Relaxed structures: ZrSe2

In a sheet of ZrSe2, one Zr atom in 12 was replaced by Sc, Hf or Bi. All runs used one cell of 36 atoms, in which the atoms and the in-plane lattice relaxed.

A sheet of ZrSe2, relaxed in PBEsol (GPAW):
36
Lattice="0 12.6093 0 -10.92 -6.3046 0 0 0 16.3698" pbc="T T F"
Se -9.1 -5.254 6.502
Se -7.28 -2.102 6.502
Se -3.64 -2.102 6.502
Se -9.1 1.051 6.502
Se -5.46 1.051 6.502
Se -1.82 1.051 6.502
Se -7.28 4.203 6.502
Se -3.64 4.203 6.502
Se 0 4.203 6.502
Se -5.46 7.355 6.502
Se -1.82 7.355 6.502
Se 0 10.508 6.502
Zr -7.28 -4.203 8.185
Zr -9.1 -1.051 8.185
Zr -5.46 -1.051 8.185
Zr -1.82 -1.051 8.185
Zr -7.28 2.102 8.185
Zr -3.64 2.102 8.185
Zr 0 2.102 8.185
Zr -9.1 5.254 8.185
Zr -5.46 5.254 8.185
Zr -1.82 5.254 8.185
Zr -3.64 8.406 8.185
Zr 0 8.406 8.185
Se -9.1 -5.254 9.868
Se -7.28 -2.102 9.868
Se -3.64 -2.102 9.868
Se -9.1 1.051 9.868
Se -5.46 1.051 9.868
Se -1.82 1.051 9.868
Se -7.28 4.203 9.868
Se -3.64 4.203 9.868
Se 0 4.203 9.868
Se -5.46 7.355 9.868
Se -1.82 7.355 9.868
Se 0 10.508 9.868

Sc substituting for Zr in a sheet of ZrSe2, 1 in 12, relaxed in PBEsol (GPAW):
36
Lattice="0 12.6247 0 -10.9333 -6.3123 0 0 0 16.3698" pbc="T T F"
Se -7.302 -2.112 6.509
Se -3.653 -2.105 6.511
Se -5.472 1.045 6.511
Se -1.845 1.039 6.497
Se -9.115 1.06 6.511
Se -7.28 4.207 6.511
Se -3.631 4.201 6.509
Se 0 4.234 6.497
Se -9.088 7.351 6.497
Se -5.461 7.357 6.511
Se -1.819 7.373 6.511
Se 0 10.536 6.509
Zr -7.31 -4.22 8.185
Zr -9.132 -1.065 8.185
Zr -5.475 -1.057 8.185
Zr -1.821 -1.028 8.185
Zr -7.289 2.104 8.185
Zr -3.623 2.093 8.185
Sc 0 2.104 8.185
Zr -1.802 5.248 8.185
Zr -9.112 5.284 8.185
Zr -5.458 5.255 8.185
Zr -3.644 8.416 8.185
Zr 0 8.426 8.185
Se -7.302 -2.112 9.861
Se -3.653 -2.105 9.859
Se -5.472 1.045 9.859
Se -1.845 1.039 9.873
Se -9.115 1.06 9.859
Se -7.28 4.207 9.859
Se -3.631 4.201 9.861
Se 0 4.234 9.873
Se -9.088 7.351 9.873
Se -5.461 7.357 9.859
Se -1.819 7.373 9.859
Se 0 10.536 9.861

Hf substituting for Zr in a sheet of ZrSe2, 1 in 12, relaxed in PBEsol (GPAW):
36
Lattice="0 12.6027 0 -10.9143 -6.3014 0 0 0 16.3698" pbc="T T F"
Se -9.108 -5.244 6.505
Se -7.274 -2.099 6.501
Se -3.635 -2.099 6.502
Se -9.094 1.047 6.502
Se -5.454 1.053 6.502
Se -1.807 1.057 6.505
Se -7.28 4.202 6.502
Se -3.64 4.202 6.501
Se 0 4.187 6.505
Se -1.82 7.348 6.502
Se -5.46 7.354 6.502
Se 0 10.5 6.501
Zr -7.28 -4.198 8.185
Zr -9.095 -1.055 8.185
Zr -5.455 -1.049 8.185
Zr -1.815 -1.048 8.185
Zr -7.276 2.1 8.185
Zr -3.634 2.103 8.185
Hf 0 2.1 8.185
Zr -1.819 5.246 8.185
Zr -9.1 5.253 8.185
Zr -5.46 5.253 8.185
Zr -3.638 8.402 8.185
Zr 0 8.399 8.185
Se -9.108 -5.244 9.865
Se -7.274 -2.099 9.869
Se -3.635 -2.099 9.867
Se -9.094 1.047 9.867
Se -5.454 1.053 9.867
Se -1.807 1.057 9.865
Se -7.28 4.202 9.867
Se -3.64 4.202 9.869
Se 0 4.187 9.865
Se -1.82 7.348 9.867
Se -5.46 7.354 9.867
Se 0 10.5 9.869

Bi substituting for Zr in a sheet of ZrSe2, 1 in 12, relaxed in PBEsol (GPAW):
36
Lattice="0 12.6955 0 -10.9947 -6.3478 0 0 0 16.3698" pbc="T T F"
Se -2.045 0.936 6.444
Se 0 4.477 6.444
Se -8.95 7.283 6.444
Se -7.351 -2.128 6.51
Se -3.702 -2.134 6.507
Se -5.531 1.035 6.507
Se -9.165 1.099 6.507
Se -7.293 4.214 6.507
Se -3.643 4.219 6.51
Se -5.463 7.383 6.507
Se -1.83 7.447 6.507
Se 0 10.604 6.51
Zr -5.52 -1.071 8.185
Zr -1.864 -1.074 8.185
Zr -9.164 -1.023 8.185
Zr -7.33 2.116 8.185
Zr -3.695 2.097 8.185
Bi 0 2.116 8.185
Zr -9.131 5.274 8.185
Zr -5.474 5.276 8.185
Zr -1.83 5.325 8.185
Zr -7.3 8.444 8.185
Zr -3.665 8.464 8.185
Zr 0 8.49 8.185
Se -7.351 -2.128 9.86
Se -3.702 -2.134 9.862
Se -2.045 0.936 9.926
Se -5.531 1.035 9.862
Se -9.165 1.099 9.862
Se -7.293 4.214 9.862
Se -3.643 4.219 9.86
Se 0 4.477 9.926
Se -8.95 7.283 9.926
Se -5.463 7.383 9.862
Se -1.83 7.447 9.862
Se 0 10.604 9.86
